Relaxed structures: MgTiPd

One point defect at a time was put into MgTiPd: Mg vacancy; Ti vacancy; Pd-on-Ti antisite. The perfect cell has 54 atoms. Its lattice was held, and the atoms relaxed.

MgTiPd (P4/nmm), relaxed in r2SCAN:
{"group": "P4/nmm", "origin": 2, "cell": {"a": 3.16, "c": 10.066}, "sites": [["Mg", "2c", 0.25, 0.25, 0.8945], ["Pd", "2c", 0.25, 0.25, 0.2634], ["Ti", "2c", 0.25, 0.25, 0.5837]]}

MgTiPd (P4/nmm), relaxed in PBEsol:
{"group": "P4/nmm", "origin": 2, "cell": {"a": 3.143, "c": 10.012}, "sites": [["Mg", "2c", 0.25, 0.25, 0.8932], ["Pd", "2c", 0.25, 0.25, 0.2658], ["Ti", "2c", 0.25, 0.25, 0.5828]]}

MgTiPd (P4/nmm), relaxed in r2SCAN+rVV10:
{"group": "P4/nmm", "origin": 2, "cell": {"a": 3.151, "c": 10.016}, "sites": [["Mg", "2c", 0.25, 0.25, 0.8952], ["Pd", "2c", 0.25, 0.25, 0.2629], ["Ti", "2c", 0.25, 0.25, 0.5838]]}

A neutral Mg vacancy in MgTiPd (P4/nmm), 54-atom cell, relaxed in r2SCAN:
{"group": "P4mm", "cell": {"a": 9.48, "c": 10.066}, "sites": [["Mg", "1a", 0, 0, 0.1061], ["Mg", "4d", 0.1674, 0.1674, 0.8955], ["Mg", "4d", 0.3369, 0.3369, 0.1024], ["Mg", "4e", 0, 0.3337, 0.1053], ["Mg", "4f", 0.1707, 0.5, 0.8933], ["Pd", "1a", 0, 0, 0.7369], ["Pd", "1b", 0.5, 0.5, 0.2695], ["Pd", "4d", 0.1673, 0.1673, 0.2635], ["Pd", "4d", 0.3328, 0.3328, 0.7352], ["Pd", "4e", 0, 0.334, 0.7374], ["Pd", "4f", 0.1681, 0.5, 0.2626], ["Ti", "1a", 0, 0, 0.4165], ["Ti", "1b", 0.5, 0.5, 0.5911], ["Ti", "4d", 0.1674, 0.1674, 0.585], ["Ti", "4d", 0.3338, 0.3338, 0.4162], ["Ti", "4e", 0, 0.3335, 0.4158], ["Ti", "4f", 0.1668, 0.5, 0.5848]]}

A neutral Mg vacancy in MgTiPd (P4/nmm), 54-atom cell, relaxed in PBEsol:
{"group": "P4mm", "cell": {"a": 9.429, "c": 10.012}, "sites": [["Mg", "1a", 0, 0, 0.1074], ["Mg", "4d", 0.1674, 0.1674, 0.894], ["Mg", "4d", 0.337, 0.337, 0.1034], ["Mg", "4e", 0, 0.3337, 0.1065], ["Mg", "4f", 0.1714, 0.5, 0.8921], ["Pd", "1a", 0, 0, 0.7344], ["Pd", "1b", 0.5, 0.5, 0.272], ["Pd", "4d", 0.1674, 0.1674, 0.2659], ["Pd", "4d", 0.333, 0.333, 0.7327], ["Pd", "4e", 0, 0.3341, 0.7348], ["Pd", "4f", 0.1681, 0.5, 0.2652], ["Ti", "1a", 0, 0, 0.4172], ["Ti", "1b", 0.5, 0.5, 0.5901], ["Ti", "4d", 0.1673, 0.1673, 0.584], ["Ti", "4d", 0.3338, 0.3338, 0.4172], ["Ti", "4e", 0, 0.3335, 0.4167], ["Ti", "4f", 0.1669, 0.5, 0.5839]]}

A neutral Mg vacancy in MgTiPd (P4/nmm), 54-atom cell, relaxed in r2SCAN+rVV10:
{"group": "P4mm", "cell": {"a": 9.453, "c": 10.016}, "sites": [["Mg", "1a", 0, 0, 0.1056], ["Mg", "4d", 0.1674, 0.1674, 0.8962], ["Mg", "4d", 0.3373, 0.3373, 0.1012], ["Mg", "4e", 0, 0.3338, 0.1046], ["Mg", "4f", 0.1705, 0.5, 0.8939], ["Pd", "1a", 0, 0, 0.7374], ["Pd", "1b", 0.5, 0.5, 0.2693], ["Pd", "4d", 0.1674, 0.1674, 0.263], ["Pd", "4d", 0.3331, 0.3331, 0.736], ["Pd", "4e", 0, 0.334, 0.7378], ["Pd", "4f", 0.1682, 0.5, 0.2622], ["Ti", "1a", 0, 0, 0.4164], ["Ti", "1b", 0.5, 0.5, 0.5913], ["Ti", "4d", 0.1675, 0.1675, 0.5851], ["Ti", "4d", 0.3338, 0.3338, 0.4162], ["Ti", "4e", 0, 0.3335, 0.4157], ["Ti", "4f", 0.1669, 0.5, 0.5849]]}

A neutral Ti vacancy in MgTiPd (P4/nmm), 54-atom cell, relaxed in r2SCAN:
{"group": "P4mm", "cell": {"a": 9.48, "c": 10.066}, "sites": [["Mg", "1a", 0, 0, 0.1038], ["Mg", "1b", 0.5, 0.5, 0.886], ["Mg", "4d", 0.1706, 0.1706, 0.8919], ["Mg", "4d", 0.3352, 0.3352, 0.1083], ["Mg", "4e", 0, 0.3343, 0.1059], ["Mg", "4f", 0.1703, 0.5, 0.8933], ["Pd", "1a", 0, 0, 0.7385], ["Pd", "1b", 0.5, 0.5, 0.2707], ["Pd", "4d", 0.1676, 0.1676, 0.2637], ["Pd", "4d", 0.3378, 0.3378, 0.7256], ["Pd", "4e", 0, 0.3337, 0.7372], ["Pd", "4f", 0.1687, 0.5, 0.2687], ["Ti", "1a", 0, 0, 0.415], ["Ti", "4d", 0.1662, 0.1662, 0.5839], ["Ti", "4d", 0.3331, 0.3331, 0.4202], ["Ti", "4e", 0, 0.3328, 0.4158], ["Ti", "4f", 0.1611, 0.5, 0.5862]]}

A neutral Ti vacancy in MgTiPd (P4/nmm), 54-atom cell, relaxed in PBEsol:
{"group": "P4mm", "cell": {"a": 9.429, "c": 10.012}, "sites": [["Mg", "1a", 0, 0, 0.1059], ["Mg", "1b", 0.5, 0.5, 0.8855], ["Mg", "4d", 0.1707, 0.1707, 0.8901], ["Mg", "4d", 0.3348, 0.3348, 0.1096], ["Mg", "4e", 0, 0.3343, 0.1074], ["Mg", "4f", 0.1704, 0.5, 0.8916], ["Pd", "1a", 0, 0, 0.7355], ["Pd", "1b", 0.5, 0.5, 0.2716], ["Pd", "4d", 0.1677, 0.1677, 0.267], ["Pd", "4d", 0.3385, 0.3385, 0.7229], ["Pd", "4e", 0, 0.3337, 0.7343], ["Pd", "4f", 0.169, 0.5, 0.2713], ["Ti", "1a", 0, 0, 0.4166], ["Ti", "4d", 0.1665, 0.1665, 0.5829], ["Ti", "4d", 0.3339, 0.3339, 0.422], ["Ti", "4e", 0, 0.3329, 0.4168], ["Ti", "4f", 0.1615, 0.5, 0.5847]]}

A neutral Ti vacancy in MgTiPd (P4/nmm), 54-atom cell, relaxed in r2SCAN+rVV10:
{"group": "P4mm", "cell": {"a": 9.453, "c": 10.016}, "sites": [["Mg", "1a", 0, 0, 0.103], ["Mg", "1b", 0.5, 0.5, 0.887], ["Mg", "4d", 0.1708, 0.1708, 0.8924], ["Mg", "4d", 0.3353, 0.3353, 0.108], ["Mg", "4e", 0, 0.3344, 0.1052], ["Mg", "4f", 0.1705, 0.5, 0.8938], ["Pd", "1a", 0, 0, 0.7392], ["Pd", "1b", 0.5, 0.5, 0.2704], ["Pd", "4d", 0.1676, 0.1676, 0.2632], ["Pd", "4d", 0.3382, 0.3382, 0.7256], ["Pd", "4e", 0, 0.3337, 0.7376], ["Pd", "4f", 0.1686, 0.5, 0.2683], ["Ti", "1a", 0, 0, 0.4149], ["Ti", "4d", 0.1662, 0.1662, 0.5841], ["Ti", "4d", 0.3334, 0.3334, 0.4206], ["Ti", "4e", 0, 0.3326, 0.4156], ["Ti", "4f", 0.1611, 0.5, 0.5861]]}

A neutral Pd-on-Ti antisite in MgTiPd (P4/nmm), 54-atom cell, relaxed in r2SCAN:
{"group": "P4mm", "cell": {"a": 9.48, "c": 10.066}, "sites": [["Mg", "1a", 0, 0, 0.1038], ["Mg", "1b", 0.5, 0.5, 0.8764], ["Mg", "4d", 0.1679, 0.1679, 0.8957], ["Mg", "4d", 0.3357, 0.3357, 0.1056], ["Mg", "4e", 0, 0.3353, 0.1077], ["Mg", "4f", 0.1677, 0.5, 0.8944], ["Pd", "1a", 0, 0, 0.7394], ["Pd", "1b", 0.5, 0.5, 0.2669], ["Pd", "1b", 0.5, 0.5, 0.5516], ["Pd", "4d", 0.1663, 0.1663, 0.2617], ["Pd", "4d", 0.3306, 0.3306, 0.7348], ["Pd", "4e", 0, 0.3337, 0.7369], ["Pd", "4f", 0.1711, 0.5, 0.2692], ["Ti", "1a", 0, 0, 0.4151], ["Ti", "4d", 0.1652, 0.1652, 0.5845], ["Ti", "4d", 0.3282, 0.3282, 0.417], ["Ti", "4e", 0, 0.3332, 0.4173], ["Ti", "4f", 0.1625, 0.5, 0.5868]]}

A neutral Pd-on-Ti antisite in MgTiPd (P4/nmm), 54-atom cell, relaxed in PBEsol:
{"group": "P4mm", "cell": {"a": 9.429, "c": 10.012}, "sites": [["Mg", "1a", 0, 0, 0.1052], ["Mg", "1b", 0.5, 0.5, 0.8749], ["Mg", "4d", 0.1677, 0.1677, 0.8945], ["Mg", "4d", 0.3358, 0.3358, 0.1069], ["Mg", "4e", 0, 0.3354, 0.1088], ["Mg", "4f", 0.1679, 0.5, 0.8931], ["Pd", "1a", 0, 0, 0.7366], ["Pd", "1b", 0.5, 0.5, 0.2703], ["Pd", "1b", 0.5, 0.5, 0.5538], ["Pd", "4d", 0.1663, 0.1663, 0.264], ["Pd", "4d", 0.3302, 0.3302, 0.7325], ["Pd", "4e", 0, 0.3335, 0.7343], ["Pd", "4f", 0.171, 0.5, 0.2712], ["Ti", "1a", 0, 0, 0.4158], ["Ti", "4d", 0.1652, 0.1652, 0.5834], ["Ti", "4d", 0.329, 0.329, 0.4188], ["Ti", "4e", 0, 0.3332, 0.4179], ["Ti", "4f", 0.163, 0.5, 0.5856]]}

A neutral Pd-on-Ti antisite in MgTiPd (P4/nmm), 54-atom cell, relaxed in r2SCAN+rVV10:
{"group": "P4mm", "cell": {"a": 9.453, "c": 10.016}, "sites": [["Mg", "1a", 0, 0, 0.1031], ["Mg", "1b", 0.5, 0.5, 0.877], ["Mg", "4d", 0.1679, 0.1679, 0.8964], ["Mg", "4d", 0.3358, 0.3358, 0.1051], ["Mg", "4e", 0, 0.3353, 0.107], ["Mg", "4f", 0.1678, 0.5, 0.895], ["Pd", "1a", 0, 0, 0.7398], ["Pd", "1b", 0.5, 0.5, 0.2669], ["Pd", "1b", 0.5, 0.5, 0.5518], ["Pd", "4d", 0.1663, 0.1663, 0.2612], ["Pd", "4d", 0.3307, 0.3307, 0.735], ["Pd", "4e", 0, 0.3337, 0.7374], ["Pd", "4f", 0.171, 0.5, 0.2688], ["Ti", "1a", 0, 0, 0.4151], ["Ti", "4d", 0.1651, 0.1651, 0.5847], ["Ti", "4d", 0.3282, 0.3282, 0.4171], ["Ti", "4e", 0, 0.3331, 0.4172], ["Ti", "4f", 0.1626, 0.5, 0.5868]]}
